Relaxed structures: PdIn

In PdIn, one In atom in 18 (site 2 of 2) was replaced by Mg, Cd or Tl. All runs used one cell of 36 atoms, in which the atoms and the lattice relaxed.

Mg substituting for In (site 2 of 2) in PdIn (P6/mmm), 1 in 18, relaxed in r2SCAN:
{"group": "P-62m", "cell": {"a": 9.698, "c": 8.95}, "sites": [["In", "1a", 0, 0, 0], ["In", "2c", "1/3", "2/3", 0], ["In", "2d", "1/3", "2/3", 0.5], ["In", "3f", 0, 0.6642, 0], ["In", "3g", 0, 0.6699, 0.5], ["In", "6i", 0, 0.3321, 0.2532], ["Mg", "1b", 0, 0, 0.5], ["Pd", "6i", 0, 0.8341, 0.2503], ["Pd", "12l", 0.1664, 0.6665, 0.2505]]}

Mg substituting for In (site 2 of 2) in PdIn (P6/mmm), 1 in 18, relaxed in PBEsol:
{"group": "P-62m", "cell": {"a": 9.624, "c": 8.917}, "sites": [["In", "1a", 0, 0, 0], ["In", "2c", "1/3", "2/3", 0], ["In", "2d", "1/3", "2/3", 0.5], ["In", "3f", 0, 0.6642, 0], ["In", "3g", 0, 0.6697, 0.5], ["In", "6i", 0, 0.3323, 0.2535], ["Mg", "1b", 0, 0, 0.5], ["Pd", "6i", 0, 0.834, 0.2499], ["Pd", "12l", 0.1665, 0.6665, 0.2505]]}

Cd substituting for In (site 2 of 2) in PdIn (P6/mmm), 1 in 18, relaxed in r2SCAN:
{"group": "P-62m", "cell": {"a": 9.701, "c": 8.97}, "sites": [["Cd", "1b", 0, 0, 0.5], ["In", "1a", 0, 0, 0], ["In", "2c", "1/3", "2/3", 0], ["In", "2d", "1/3", "2/3", 0.5], ["In", "3f", 0, 0.6626, 0], ["In", "3g", 0, 0.6692, 0.5], ["In", "6i", 0, 0.3327, 0.2512], ["Pd", "6i", 0, 0.8332, 0.2467], ["Pd", "12l", 0.1667, 0.6669, 0.2508]]}

Cd substituting for In (site 2 of 2) in PdIn (P6/mmm), 1 in 18, relaxed in PBEsol:
{"group": "P-62m", "cell": {"a": 9.626, "c": 8.934}, "sites": [["Cd", "1b", 0, 0, 0.5], ["In", "1a", 0, 0, 0], ["In", "2c", "1/3", "2/3", 0], ["In", "2d", "1/3", "2/3", 0.5], ["In", "3f", 0, 0.6633, 0], ["In", "3g", 0, 0.6702, 0.5], ["In", "6i", 0, 0.3327, 0.2514], ["Pd", "6i", 0, 0.8333, 0.2469], ["Pd", "12l", 0.1667, 0.6668, 0.2507]]}

Tl substituting for In (site 2 of 2) in PdIn (P6/mmm), 1 in 18, relaxed in r2SCAN:
{"group": "P-62m", "cell": {"a": 9.714, "c": 8.981}, "sites": [["In", "1b", 0, 0, 0.5], ["In", "2c", "1/3", "2/3", 0], ["In", "2d", "1/3", "2/3", 0.5], ["In", "3f", 0, 0.3355, 0], ["In", "3g", 0, 0.3361, 0.5], ["In", "6i", 0, 0.6664, 0.2513], ["Pd", "6i", 0, 0.1677, 0.2539], ["Pd", "12l", 0.1669, 0.5, 0.2497], ["Tl", "1a", 0, 0, 0]]}

Tl substituting for In (site 2 of 2) in PdIn (P6/mmm), 1 in 18, relaxed in PBEsol:
{"group": "P-62m", "cell": {"a": 9.638, "c": 8.945}, "sites": [["In", "1b", 0, 0, 0.5], ["In", "2c", "1/3", "2/3", 0], ["In", "2d", "1/3", "2/3", 0.5], ["In", "3f", 0, 0.3349, 0], ["In", "3g", 0, 0.3356, 0.5], ["In", "6i", 0, 0.6665, 0.2514], ["Pd", "6i", 0, 0.1676, 0.2534], ["Pd", "12l", 0.1669, 0.5001, 0.2498], ["Tl", "1a", 0, 0, 0]]}
